Relaxed structures: Mg2TiGeO6

In Mg2TiGeO6, one Mg atom in 8 (site 1 of 2) was replaced by Li, Cu or Bi. All runs used one cell of 40 atoms, in which the atoms and the lattice relaxed.

Li substituting for Mg (site 1 of 2) in Mg2TiGeO6 (R3), 1 in 8, spin-polarized, relaxed in PBE (VASP):
{"group": "R3", "cell": {"a": 10.117, "c": 13.97}, "sites": [["Ge", "3a", 0, 0, 0.8469], ["Ge", "9b", 0.0005, 0.5004, 0.8516], ["Li", "3a", 0, 0, 0.6342], ["Mg", "3a", 0, 0, 0.3545], ["Mg", "9b", 0.0015, 0.5004, 0.6419], ["Mg", "9b", 0.0074, 0.5046, 0.3545], ["O", "9b", 0.0052, 0.6869, 0.5808], ["O", "9b", 0.0071, 0.1918, 0.579], ["O", "9b", 0.0128, 0.159, 0.2459], ["O", "9b", 0.0199, 0.8399, 0.0891], ["O", "9b", 0.02, 0.3406, 0.0876], ["O", "9b", 0.1561, 0.1475, 0.7597], ["O", "9b", 0.16, 0.6807, 0.0895], ["O", "9b", 0.1725, 0.0206, 0.9137], ["Ti", "3a", 0, 0, 0.1448], ["Ti", "9b", 0.0015, 0.4999, 0.1466]]}

Cu substituting for Mg (site 1 of 2) in Mg2TiGeO6 (R3), 1 in 8, spin-polarized, relaxed in PBE (VASP):
{"group": "R3", "cell": {"a": 10.123, "c": 13.938}, "sites": [["Cu", "3a", 0, 0, 0.6405], ["Ge", "3a", 0, 0, 0.8513], ["Ge", "9b", 0.0007, 0.5018, 0.851], ["Mg", "3a", 0, 0, 0.3551], ["Mg", "9b", 0.0003, 0.4998, 0.6415], ["Mg", "9b", 0.0025, 0.5015, 0.3545], ["O", "9b", 0.0062, 0.1879, 0.5797], ["O", "9b", 0.0069, 0.687, 0.5797], ["O", "9b", 0.0143, 0.1601, 0.2463], ["O", "9b", 0.0202, 0.8407, 0.0889], ["O", "9b", 0.021, 0.341, 0.0888], ["O", "9b", 0.1538, 0.1463, 0.7569], ["O", "9b", 0.1586, 0.6798, 0.089], ["O", "9b", 0.1738, 0.021, 0.9132], ["Ti", "3a", 0, 0, 0.1459], ["Ti", "9b", 0.0005, 0.4995, 0.1462]]}

Bi substituting for Mg (site 1 of 2) in Mg2TiGeO6 (R3), 1 in 8, spin-polarized, relaxed in PBE (VASP):
{"group": "R3", "cell": {"a": 10.285, "c": 14.022}, "sites": [["Bi", "3a", 0, 0, 0.6309], ["Ge", "3a", 0, 0, 0.8561], ["Ge", "9b", 0.0077, 0.5045, 0.8475], ["Mg", "3a", 0, 0, 0.3547], ["Mg", "9b", 0.1667, 0.3348, 0.9732], ["Mg", "9b", 0.1712, 0.3443, 0.6905], ["O", "9b", 0.0033, 0.6884, 0.5806], ["O", "9b", 0.0075, 0.2125, 0.5802], ["O", "9b", 0.011, 0.1559, 0.2443], ["O", "9b", 0.0229, 0.342, 0.0865], ["O", "9b", 0.0243, 0.8432, 0.0876], ["O", "9b", 0.153, 0.1513, 0.7593], ["O", "9b", 0.1618, 0.6782, 0.093], ["O", "9b", 0.1705, 0.0198, 0.9135], ["Ti", "3a", 0, 0, 0.1487], ["Ti", "9b", 0.1655, 0.3341, 0.4802]]}
